Relaxed structures: As

In a sheet of pure As, every As atom was replaced by P, Sb or Bi. Each began in the structure of As, and the atoms and the in-plane lattice relaxed within its symmetry.

A sheet of As, relaxed in r2SCAN (VASP):
2
Lattice="3.5747 0 0 -1.7873 3.0957 0 0 0 14.2937" pbc="T T F"
As 0 2.064 6.46
As 0 0 7.834

A sheet of As, relaxed in PBEsol (GPAW):
2
Lattice="3.5485 0 0 -1.7743 3.0731 0 0 0 14.2937" pbc="T T F"
As 0 2.049 6.449
As 0 0 7.844

A sheet of As, relaxed in rev-vdW-DF2 (VASP):
2
Lattice="3.5899 0 0 -1.795 3.109 0 0 0 14.2937" pbc="T T F"
As 0 2.073 6.444
As 0 0 7.85

A sheet of As, relaxed in LDA (CP2K):
2
Lattice="3.5114 0 0 -1.7557 3.041 0 0 0 14.2937" pbc="T T F"
As 0 2.027 6.449
As 0 0 7.845

A sheet of P, relaxed in r2SCAN (VASP):
2
Lattice="3.267 0 0 -1.6335 2.8293 0 0 0 14.2782" pbc="T T F"
P 0 1.886 6.531
P 0 0 7.747

A sheet of P, relaxed in PBEsol (GPAW):
2
Lattice="3.2424 0 0 -1.6212 2.808 0 0 0 14.2782" pbc="T T F"
P 0 1.872 6.516
P 0 0 7.763

A sheet of P, relaxed in LDA (CP2K):
2
Lattice="3.2217 0 0 -1.6108 2.7901 0 0 0 14.2782" pbc="T T F"
P 0 1.86 6.517
P 0 0 7.761

A sheet of Sb, relaxed in r2SCAN (VASP):
2
Lattice="4.0966 0 0 -2.0483 3.5478 0 0 0 14.6196" pbc="T T F"
Sb 0 2.365 6.497
Sb 0 0 8.122

A sheet of Sb, relaxed in PBEsol (GPAW):
2
Lattice="4.0294 0 0 -2.0147 3.4896 0 0 0 14.6196" pbc="T T F"
Sb 0 2.326 6.491
Sb 0 0 8.128

A sheet of Sb, relaxed in LDA (CP2K):
2
Lattice="4.0249 0 0 -2.0125 3.4857 0 0 0 14.6196" pbc="T T F"
Sb 0 2.324 6.498
Sb 0 0 8.122

A sheet of Bi, relaxed in r2SCAN (VASP):
2
Lattice="4.3045 0 0 -2.1522 3.7278 0 0 0 14.7156" pbc="T T F"
Bi 0 2.485 6.501
Bi 0 0 8.214

A sheet of Bi, relaxed in PBEsol (GPAW):
2
Lattice="4.249 0 0 -2.1245 3.6797 0 0 0 14.7156" pbc="T T F"
Bi 0 2.453 6.494
Bi 0 0 8.221

A sheet of Bi, relaxed in rev-vdW-DF2 (VASP):
2
Lattice="4.2938 0 0 -2.1469 3.7185 0 0 0 14.7156" pbc="T T F"
Bi 0 2.479 6.488
Bi 0 0 8.227

A sheet of Bi, relaxed in LDA (CP2K):
2
Lattice="4.2135 0 0 -2.1068 3.649 0 0 0 14.7156" pbc="T T F"
Bi 0 2.433 6.506
Bi 0 0 8.209
